Relaxed structures: InAl6Sb7

In InAl6Sb7, one In atom in 4 was replaced by Ga or Hg. All runs used one cell of 56 atoms, in which the atoms and the lattice relaxed.

InAl6Sb7 (R3m), relaxed in SG4 (VASP):
{"group": "R3m", "cell": {"a": 4.388, "c": 75.148}, "sites": [["Al", "3a", 0, 0, 0.0004], ["Al", "3a", 0, 0, 0.1413], ["Al", "3a", 0, 0, 0.2867], ["Al", "3a", 0, 0, 0.4277], ["Al", "3a", 0, 0, 0.5731], ["Al", "3a", 0, 0, 0.714], ["In", "3a", 0, 0, 0.8568], ["Sb", "3a", 0, 0, 0.1059], ["Sb", "3a", 0, 0, 0.2512], ["Sb", "3a", 0, 0, 0.3922], ["Sb", "3a", 0, 0, 0.5378], ["Sb", "3a", 0, 0, 0.6786], ["Sb", "3a", 0, 0, 0.8194], ["Sb", "3a", 0, 0, 0.9649]]}

InAl6Sb7 (R3m), relaxed in r2SCAN+D3(BJ)-ATM (our DFT code):
{"group": "R3m", "cell": {"a": 4.388, "c": 75.237}, "sites": [["Al", "3a", 0, 0, 0.286], ["Al", "3a", 0, 0, 0.4269], ["Al", "3a", 0, 0, 0.5724], ["Al", "3a", 0, 0, 0.7133], ["Al", "3a", 0, 0, 0.8587], ["Al", "3a", 0, 0, 0.9997], ["In", "3a", 0, 0, 0.1432], ["Sb", "3a", 0, 0, 0.0351], ["Sb", "3a", 0, 0, 0.1806], ["Sb", "3a", 0, 0, 0.3214], ["Sb", "3a", 0, 0, 0.4621], ["Sb", "3a", 0, 0, 0.6078], ["Sb", "3a", 0, 0, 0.7487], ["Sb", "3a", 0, 0, 0.8941]]}

InAl6Sb7 (R3m), relaxed in HSE06 (our DFT code):
{"group": "R3m", "cell": {"a": 4.399, "c": 75.49}, "sites": [["Al", "3a", 0, 0, 0.0003], ["Al", "3a", 0, 0, 0.1413], ["Al", "3a", 0, 0, 0.2867], ["Al", "3a", 0, 0, 0.4276], ["Al", "3a", 0, 0, 0.5731], ["Al", "3a", 0, 0, 0.714], ["In", "3a", 0, 0, 0.8568], ["Sb", "3a", 0, 0, 0.1059], ["Sb", "3a", 0, 0, 0.2513], ["Sb", "3a", 0, 0, 0.3922], ["Sb", "3a", 0, 0, 0.5378], ["Sb", "3a", 0, 0, 0.6786], ["Sb", "3a", 0, 0, 0.8195], ["Sb", "3a", 0, 0, 0.9649]]}

Ga substituting for In in InAl6Sb7 (R3m), 1 in 4, relaxed in r2SCAN (our DFT code):
{"group": "R3m", "cell": {"a": 8.793, "c": 75.313}, "sites": [["Al", "3a", 0, 0, 0.2861], ["Al", "3a", 0, 0, 0.427], ["Al", "3a", 0, 0, 0.5716], ["Al", "3a", 0, 0, 0.7141], ["Al", "3a", 0, 0, 0.8586], ["Al", "3a", 0, 0, 0.9995], ["Al", "9b", 0.0004, 0.5002, 0.7134], ["Al", "9b", 0.0007, 0.5003, 0.2858], ["Al", "9b", 0.0031, 0.5015, 0.858], ["Al", "9b", 0.1669, 0.3338, 0.9056], ["Al", "9b", 0.167, 0.334, 0.3332], ["Al", "9b", 0.168, 0.3359, 0.7609], ["Ga", "3a", 0, 0, 0.1428], ["In", "9b", 0.1669, 0.3339, 0.4765], ["Sb", "3a", 0, 0, 0.035], ["Sb", "3a", 0, 0, 0.1785], ["Sb", "3a", 0, 0, 0.3217], ["Sb", "3a", 0, 0, 0.4621], ["Sb", "3a", 0, 0, 0.6073], ["Sb", "3a", 0, 0, 0.7498], ["Sb", "3a", 0, 0, 0.8941], ["Sb", "9b", 0.0005, 0.5002, 0.7489], ["Sb", "9b", 0.0005, 0.5003, 0.3214], ["Sb", "9b", 0.0018, 0.5009, 0.8936], ["Sb", "9b", 0.1667, 0.3334, 0.5139], ["Sb", "9b", 0.1669, 0.3338, 0.941], ["Sb", "9b", 0.1672, 0.3344, 0.3687], ["Sb", "9b", 0.1731, 0.3461, 0.7963]]}

Ga substituting for In in InAl6Sb7 (R3m), 1 in 4, relaxed in PBEsol (our DFT code):
{"group": "R3m", "cell": {"a": 8.764, "c": 75.003}, "sites": [["Al", "3a", 0, 0, 0.0005], ["Al", "3a", 0, 0, 0.1415], ["Al", "3a", 0, 0, 0.2858], ["Al", "3a", 0, 0, 0.4284], ["Al", "3a", 0, 0, 0.5731], ["Al", "3a", 0, 0, 0.7139], ["Al", "9b", 0.0004, 0.5002, 0.4278], ["Al", "9b", 0.0008, 0.5004, 0.0002], ["Al", "9b", 0.0026, 0.5013, 0.5724], ["Al", "9b", 0.1669, 0.3338, 0.6199], ["Al", "9b", 0.1671, 0.3342, 0.0475], ["Al", "9b", 0.1683, 0.3366, 0.4753], ["Ga", "3a", 0, 0, 0.8572], ["In", "9b", 0.0006, 0.5003, 0.8569], ["Sb", "3a", 0, 0, 0.1059], ["Sb", "3a", 0, 0, 0.2501], ["Sb", "3a", 0, 0, 0.3928], ["Sb", "3a", 0, 0, 0.5378], ["Sb", "3a", 0, 0, 0.6783], ["Sb", "3a", 0, 0, 0.8215], ["Sb", "3a", 0, 0, 0.965], ["Sb", "9b", 0.0005, 0.5002, 0.3923], ["Sb", "9b", 0.0012, 0.5006, 0.9646], ["Sb", "9b", 0.0128, 0.5064, 0.537], ["Sb", "9b", 0.1667, 0.3333, 0.1528], ["Sb", "9b", 0.1669, 0.3339, 0.5844], ["Sb", "9b", 0.167, 0.3339, 0.012], ["Sb", "9b", 0.1676, 0.3353, 0.4397]]}

Ga substituting for In in InAl6Sb7 (R3m), 1 in 4, relaxed in SG4 (VASP):
{"group": "R3m", "cell": {"a": 8.757, "c": 74.929}, "sites": [["Al", "3a", 0, 0, 0.0006], ["Al", "3a", 0, 0, 0.1414], ["Al", "3a", 0, 0, 0.2858], ["Al", "3a", 0, 0, 0.4285], ["Al", "3a", 0, 0, 0.5731], ["Al", "3a", 0, 0, 0.7138], ["Al", "9b", 0.0004, 0.5002, 0.4278], ["Al", "9b", 0.0009, 0.5004, 0.0002], ["Al", "9b", 0.0028, 0.5014, 0.5724], ["Al", "9b", 0.1669, 0.3338, 0.62], ["Al", "9b", 0.1672, 0.3343, 0.0475], ["Al", "9b", 0.1684, 0.3368, 0.4753], ["Ga", "3a", 0, 0, 0.8572], ["In", "9b", 0.0006, 0.5003, 0.8569], ["Sb", "3a", 0, 0, 0.1059], ["Sb", "3a", 0, 0, 0.25], ["Sb", "3a", 0, 0, 0.3928], ["Sb", "3a", 0, 0, 0.5379], ["Sb", "3a", 0, 0, 0.6782], ["Sb", "3a", 0, 0, 0.8216], ["Sb", "3a", 0, 0, 0.965], ["Sb", "9b", 0.0005, 0.5003, 0.3922], ["Sb", "9b", 0.0014, 0.5007, 0.9646], ["Sb", "9b", 0.013, 0.5065, 0.537], ["Sb", "9b", 0.1667, 0.3334, 0.1528], ["Sb", "9b", 0.167, 0.334, 0.5844], ["Sb", "9b", 0.167, 0.334, 0.012], ["Sb", "9b", 0.1677, 0.3354, 0.4397]]}

Ga substituting for In in InAl6Sb7 (R3m), 1 in 4, relaxed in r2SCAN+D3(BJ)-ATM (our DFT code):
{"group": "R3m", "cell": {"a": 8.758, "c": 75.007}, "sites": [["Al", "3a", 0, 0, 0.2861], ["Al", "3a", 0, 0, 0.4269], ["Al", "3a", 0, 0, 0.5716], ["Al", "3a", 0, 0, 0.7141], ["Al", "3a", 0, 0, 0.8586], ["Al", "3a", 0, 0, 0.9995], ["Al", "9b", 0.0004, 0.5002, 0.7134], ["Al", "9b", 0.0008, 0.5004, 0.2858], ["Al", "9b", 0.0032, 0.5016, 0.858], ["Al", "9b", 0.1669, 0.3338, 0.9056], ["Al", "9b", 0.167, 0.3341, 0.3332], ["Al", "9b", 0.168, 0.3359, 0.7609], ["Ga", "3a", 0, 0, 0.1428], ["In", "9b", 0.167, 0.3339, 0.4765], ["Sb", "3a", 0, 0, 0.035], ["Sb", "3a", 0, 0, 0.1785], ["Sb", "3a", 0, 0, 0.3217], ["Sb", "3a", 0, 0, 0.4621], ["Sb", "3a", 0, 0, 0.6072], ["Sb", "3a", 0, 0, 0.7499], ["Sb", "3a", 0, 0, 0.8941], ["Sb", "9b", 0.0005, 0.5003, 0.7489], ["Sb", "9b", 0.0005, 0.5003, 0.3214], ["Sb", "9b", 0.0019, 0.5009, 0.8936], ["Sb", "9b", 0.1667, 0.3333, 0.5139], ["Sb", "9b", 0.1669, 0.3338, 0.9411], ["Sb", "9b", 0.1672, 0.3344, 0.3687], ["Sb", "9b", 0.1731, 0.3462, 0.7963]]}

Ga substituting for In in InAl6Sb7 (R3m), 1 in 4, relaxed in HSE06 (our DFT code):
{"group": "R3m", "cell": {"a": 8.779, "c": 75.272}, "sites": [["Al", "3a", 0, 0, 0.0004], ["Al", "3a", 0, 0, 0.1414], ["Al", "3a", 0, 0, 0.2859], ["Al", "3a", 0, 0, 0.4283], ["Al", "3a", 0, 0, 0.573], ["Al", "3a", 0, 0, 0.7139], ["Al", "9b", 0.0004, 0.5002, 0.4278], ["Al", "9b", 0.0007, 0.5003, 0.0002], ["Al", "9b", 0.0025, 0.5012, 0.5724], ["Al", "9b", 0.1669, 0.3337, 0.6199], ["Al", "9b", 0.167, 0.334, 0.0475], ["Al", "9b", 0.1681, 0.3363, 0.4753], ["Ga", "3a", 0, 0, 0.8572], ["In", "9b", 0.0005, 0.5003, 0.8569], ["Sb", "3a", 0, 0, 0.1059], ["Sb", "3a", 0, 0, 0.2502], ["Sb", "3a", 0, 0, 0.3927], ["Sb", "3a", 0, 0, 0.5378], ["Sb", "3a", 0, 0, 0.6784], ["Sb", "3a", 0, 0, 0.8214], ["Sb", "3a", 0, 0, 0.965], ["Sb", "9b", 0, 0.5, 0.8195], ["Sb", "9b", 0.0004, 0.5002, 0.3923], ["Sb", "9b", 0.001, 0.5005, 0.9647], ["Sb", "9b", 0.0124, 0.5062, 0.537], ["Sb", "9b", 0.1669, 0.3338, 0.012], ["Sb", "9b", 0.1669, 0.3338, 0.5844], ["Sb", "9b", 0.1675, 0.3351, 0.4397]]}

Hg substituting for In in InAl6Sb7 (R3m), 1 in 4, spin-polarized, relaxed in r2SCAN (our DFT code):
{"group": "R3m", "cell": {"a": 8.786, "c": 75.806}, "sites": [["Al", "3a", 0, 0, 0.2859], ["Al", "3a", 0, 0, 0.4269], ["Al", "3a", 0, 0, 0.5728], ["Al", "3a", 0, 0, 0.7131], ["Al", "3a", 0, 0, 0.8587], ["Al", "3a", 0, 0, 0.9997], ["Al", "9b", 0.0001, 0.5001, 0.8589], ["Al", "9b", 0.0002, 0.5001, 0.9996], ["Al", "9b", 0.0006, 0.5003, 0.4268], ["Al", "9b", 0.1667, 0.3333, 0.9057], ["Al", "9b", 0.1668, 0.3336, 0.0465], ["Al", "9b", 0.1669, 0.3338, 0.6194], ["Hg", "3a", 0, 0, 0.1452], ["In", "9b", 0.1681, 0.3362, 0.4765], ["Sb", "3a", 0, 0, 0.035], ["Sb", "3a", 0, 0, 0.1813], ["Sb", "3a", 0, 0, 0.3212], ["Sb", "3a", 0, 0, 0.4621], ["Sb", "3a", 0, 0, 0.608], ["Sb", "3a", 0, 0, 0.7484], ["Sb", "3a", 0, 0, 0.894], ["Sb", "9b", 0.0002, 0.5001, 0.6077], ["Sb", "9b", 0.0002, 0.5001, 0.1805], ["Sb", "9b", 0.0002, 0.5001, 0.0349], ["Sb", "9b", 0.1667, 0.3335, 0.0819], ["Sb", "9b", 0.1668, 0.3336, 0.6547], ["Sb", "9b", 0.1673, 0.3346, 0.2276], ["Sb", "9b", 0.1701, 0.3402, 0.7952]]}

Hg substituting for In in InAl6Sb7 (R3m), 1 in 4, spin-polarized, relaxed in PBEsol (our DFT code):
{"group": "R3m", "cell": {"a": 8.755, "c": 75.496}, "sites": [["Al", "3a", 0, 0, 0.2859], ["Al", "3a", 0, 0, 0.427], ["Al", "3a", 0, 0, 0.5728], ["Al", "3a", 0, 0, 0.7131], ["Al", "3a", 0, 0, 0.8586], ["Al", "3a", 0, 0, 0.9997], ["Al", "9b", 0, 0.5, 0.8589], ["Al", "9b", 0.0002, 0.5001, 0.9995], ["Al", "9b", 0.0007, 0.5004, 0.4269], ["Al", "9b", 0.1667, 0.3334, 0.9057], ["Al", "9b", 0.1668, 0.3337, 0.0466], ["Al", "9b", 0.1669, 0.3339, 0.6194], ["Hg", "3a", 0, 0, 0.1452], ["In", "9b", 0.1685, 0.337, 0.4765], ["Sb", "3a", 0, 0, 0.0351], ["Sb", "3a", 0, 0, 0.1812], ["Sb", "3a", 0, 0, 0.3212], ["Sb", "3a", 0, 0, 0.4622], ["Sb", "3a", 0, 0, 0.608], ["Sb", "3a", 0, 0, 0.7484], ["Sb", "3a", 0, 0, 0.894], ["Sb", "9b", 0.0002, 0.5001, 0.6077], ["Sb", "9b", 0.0002, 0.5001, 0.1804], ["Sb", "9b", 0.0003, 0.5001, 0.0349], ["Sb", "9b", 0.1667, 0.3335, 0.0819], ["Sb", "9b", 0.1669, 0.3337, 0.6547], ["Sb", "9b", 0.1674, 0.3348, 0.2276], ["Sb", "9b", 0.1708, 0.3417, 0.7953]]}

Hg substituting for In in InAl6Sb7 (R3m), 1 in 4, spin-polarized, relaxed in r2SCAN+D3(BJ)-ATM (our DFT code):
{"group": "R3m", "cell": {"a": 8.75, "c": 75.507}, "sites": [["Al", "3a", 0, 0, 0.0003], ["Al", "3a", 0, 0, 0.1413], ["Al", "3a", 0, 0, 0.287], ["Al", "3a", 0, 0, 0.4272], ["Al", "3a", 0, 0, 0.5731], ["Al", "3a", 0, 0, 0.7141], ["Al", "9b", 0, 0.5, 0.4276], ["Al", "9b", 0.0003, 0.5002, 0.2868], ["Al", "9b", 0.0005, 0.5002, 0.7139], ["Al", "9b", 0.1667, 0.3334, 0.4744], ["Al", "9b", 0.1668, 0.3335, 0.3338], ["Al", "9b", 0.167, 0.334, 0.9065], ["Hg", "3a", 0, 0, 0.8547], ["In", "9b", 0.003, 0.5015, 0.8568], ["Sb", "3a", 0, 0, 0.106], ["Sb", "3a", 0, 0, 0.2517], ["Sb", "3a", 0, 0, 0.392], ["Sb", "3a", 0, 0, 0.5379], ["Sb", "3a", 0, 0, 0.6788], ["Sb", "3a", 0, 0, 0.8187], ["Sb", "3a", 0, 0, 0.965], ["Sb", "9b", 0.0001, 0.5001, 0.2515], ["Sb", "9b", 0.0003, 0.5002, 0.6786], ["Sb", "9b", 0.0014, 0.5007, 0.1057], ["Sb", "9b", 0.0071, 0.5035, 0.5381], ["Sb", "9b", 0.1668, 0.3335, 0.7256], ["Sb", "9b", 0.1668, 0.3336, 0.1528], ["Sb", "9b", 0.1668, 0.3336, 0.2985]]}
